Relaxed structures: MgIn5

The outermost plane of In on both faces of a (10-10) film of MgIn5 was replaced by Al, Ag or Cd. The film has 12 atoms in its cell. They relaxed, at the in-plane lattice that an earlier step gave it.

A (10-10) film of MgIn5, about 10 Å thick ({11-20} on the underlying hexagonal axes), relaxed in PBE:
12
Lattice="5.8281 0 0 0 5.401 0 0 0 21.4123" pbc="T T F"
In 1.883 0 6.693
In 0.055 2.7 6.676
In 4.758 0 8.083
Mg 2.95 2.7 8.222
In 0.038 2.7 9.917
In 1.973 0 9.957
In 4.887 0 11.455
In 2.952 2.7 11.495
Mg 0.036 2.7 13.19
In 1.844 0 13.329
In 4.797 0 14.719
In 2.969 2.7 14.736

A (10-10) film of MgIn5, about 10 Å thick ({11-20} on the underlying hexagonal axes), with Al for the outermost In, relaxed in PBE:
12
Lattice="5.8281 0 0 0 5.401 0 0 0 21.0535" pbc="T T F"
Al 1.609 0 7.095
Al 0.321 2.7 7.055
In 4.57 0 7.176
Mg 3.095 2.7 7.953
In 0.052 2.7 9.824
In 2.009 0 9.883
In 4.923 0 11.17
In 2.966 2.7 11.229
Mg 0.181 2.7 13.101
In 1.656 0 13.878
Al 4.523 0 13.958
Al 3.235 2.7 13.999

A (10-10) film of MgIn5, about 10 Å thick ({11-20} on the underlying hexagonal axes), with Ag for the outermost In, relaxed in PBE:
12
Lattice="5.8281 0 0 0 5.401 0 0 0 21.0535" pbc="T T F"
Ag 2.125 0 7.244
In 5.034 0 7.291
Ag 0.534 2.7 7.351
Mg 3.315 2.7 7.563
In 1.225 0 9.958
In 5.251 2.7 9.996
In 4.139 0 11.096
In 2.337 2.7 11.057
Mg 0.401 2.7 13.49
Ag 3.448 2.7 13.703
In 2.12 0 13.762
Ag 5.04 0 13.809

A (10-10) film of MgIn5, about 10 Å thick ({11-20} on the underlying hexagonal axes), with Cd for the outermost In, relaxed in PBE:
12
Lattice="5.8281 0 0 0 5.401 0 0 0 21.0535" pbc="T T F"
Cd 1.712 0 6.645
Cd 0.287 2.7 6.739
In 4.681 0 7.915
Mg 3.054 2.7 7.924
In 1.904 0 9.785
In 0.018 2.7 9.838
In 2.932 2.7 11.215
In 4.818 0 11.268
In 1.767 0 13.138
Mg 0.14 2.7 13.129
Cd 3.201 2.7 14.314
Cd 4.626 0 14.409
